Relaxed structures: CaTe

Biaxial strain was applied to CaTe in the (001) plane. Positive strain is tensile. The atoms and the rest of the lattice relaxed, so that the only stress is the imposed one.

CaTe (Fm-3m), relaxed in PBE+D3(BJ) (VASP):
{"group": "Fm-3m", "cell": {"a": 6.293}, "sites": [["Ca", "4a", 0, 0, 0], ["Te", "4b", 0, 0, 0.5]]}

CaTe (Fm-3m), -1% biaxial strain in the (001) plane, relaxed in PBEsol (Quantum ESPRESSO):
{"group": "I4/mmm", "cell": {"a": 4.404, "c": 6.31}, "sites": [["Ca", "2a", 0, 0, 0], ["Te", "2b", 0, 0, 0.5]]}

CaTe (Fm-3m), -1% biaxial strain in the (001) plane, relaxed in PBE+D3(BJ) (VASP):
{"group": "I4/mmm", "cell": {"a": 4.406, "c": 6.309}, "sites": [["Ca", "2a", 0, 0, 0], ["Te", "2b", 0, 0, 0.5]]}

CaTe (Fm-3m), -1% biaxial strain in the (001) plane, relaxed in r2SCAN (GPAW):
{"group": "I4/mmm", "cell": {"a": 4.471, "c": 6.409}, "sites": [["Ca", "2a", 0, 0, 0], ["Te", "2b", 0, 0, 0.5]]}

CaTe (Fm-3m), +1% biaxial strain in the (001) plane, relaxed in PBEsol (Quantum ESPRESSO):
{"group": "I4/mmm", "cell": {"a": 4.493, "c": 6.274}, "sites": [["Ca", "2a", 0, 0, 0], ["Te", "2b", 0, 0, 0.5]]}

CaTe (Fm-3m), +1% biaxial strain in the (001) plane, relaxed in PBE+D3(BJ) (VASP):
{"group": "I4/mmm", "cell": {"a": 4.495, "c": 6.278}, "sites": [["Ca", "2a", 0, 0, 0], ["Te", "2b", 0, 0, 0.5]]}

CaTe (Fm-3m), +1% biaxial strain in the (001) plane, relaxed in r2SCAN (GPAW):
{"group": "I4/mmm", "cell": {"a": 4.562, "c": 6.366}, "sites": [["Ca", "2a", 0, 0, 0], ["Te", "2b", 0, 0, 0.5]]}

CaTe (Fm-3m), +2% biaxial strain in the (001) plane, relaxed in PBEsol (Quantum ESPRESSO):
{"group": "I4/mmm", "cell": {"a": 4.538, "c": 6.256}, "sites": [["Ca", "2a", 0, 0, 0], ["Te", "2b", 0, 0, 0.5]]}

CaTe (Fm-3m), +2% biaxial strain in the (001) plane, relaxed in PBE+D3(BJ) (VASP):
{"group": "I4/mmm", "cell": {"a": 4.539, "c": 6.262}, "sites": [["Ca", "2a", 0, 0, 0], ["Te", "2b", 0, 0, 0.5]]}

CaTe (Fm-3m), +2% biaxial strain in the (001) plane, relaxed in r2SCAN (GPAW):
{"group": "I4/mmm", "cell": {"a": 4.607, "c": 6.346}, "sites": [["Ca", "2a", 0, 0, 0], ["Te", "2b", 0, 0, 0.5]]}

CaTe (Fm-3m), +2% biaxial strain in the (001) plane, other dimensions held, relaxed in PBEsol (Quantum ESPRESSO):
{"group": "I4/mmm", "cell": {"a": 4.538, "c": 6.292}, "sites": [["Ca", "2a", 0, 0, 0], ["Te", "2b", 0, 0, 0.5]]}

CaTe (Fm-3m), +2% biaxial strain in the (001) plane, other dimensions held, relaxed in PBE+D3(BJ) (VASP):
{"group": "I4/mmm", "cell": {"a": 4.539, "c": 6.293}, "sites": [["Ca", "2a", 0, 0, 0], ["Te", "2b", 0, 0, 0.5]]}

CaTe (Fm-3m), +2% biaxial strain in the (001) plane, other dimensions held, relaxed in r2SCAN (GPAW):
{"group": "I4/mmm", "cell": {"a": 4.607, "c": 6.387}, "sites": [["Ca", "2a", 0, 0, 0], ["Te", "2b", 0, 0, 0.5]]}
